Crystal record: Au3AlGa2Te6 (Cm)

This crystal was derived from AuGaTe2 (R3m; itself made from ZnSe by substitution) by replacing 33.3% of the Ga by Al in an ordered pattern.

Structure relaxed by PBEsol in the program GPAW. Relaxed separately: the machine-learned potential PET-MAD-S 1.6.

Computing times, on virtual CPUs of a shared server
Method | k-points | One run
PBEsol (GPAW) | 5×5×5 | 2.2 min on 8 CPUs
PET-MAD-S 1.6 | n/a | under 1 s on 1 CPU
One run is the wall time to compute the 12-atom cell from scratch, at fixed geometry with those k-points, plus any analysis of its bands, orbitals and charges, which differs between methods.

The density of states is a broadened average over interpolated bands, and can be 20% or more from the value at the Fermi level itself.

data_Au3AlGa2Te6
_symmetry_space_group_name_H-M 'Cm'
_symmetry_Int_Tables_number 8
_cell_length_a 7.705
_cell_length_b 13.378
_cell_length_c 7.481
_cell_angle_alpha 90
_cell_angle_beta 110.07
_cell_angle_gamma 90
loop_
_atom_site_label
_atom_site_fract_x
_atom_site_fract_y
_atom_site_fract_z
Al1 0.5042 0 0.5141
Ga1 0.0067 0.1668 0.5202
Te1 0.1299 0.1669 0.8899
Te2 0.6279 0 0.8821
Te3 0.1223 0.335 0.3723
Te4 0.126 0 0.3723
Au1 0.9916 0 0.9718
Au2 0.4912 0.1663 0.9723

At 0 K, PET-MAD-S 1.6 finds no imaginary vibration at the zone centre.

Property | PBEsol | PET-MAD-S 1.6
Formation energy (eV/atom) | −0.152 | −0.235
Volume per atom (Å³) | 30.18 | 30.75
Bulk modulus (GPa) | n/a | 49
Density of states within 0.4 eV of E_F (states/eV per atom) | 0.27 | n/a

It has no band gap in PBEsol, and the states at the Fermi level are mainly Te p and Au d.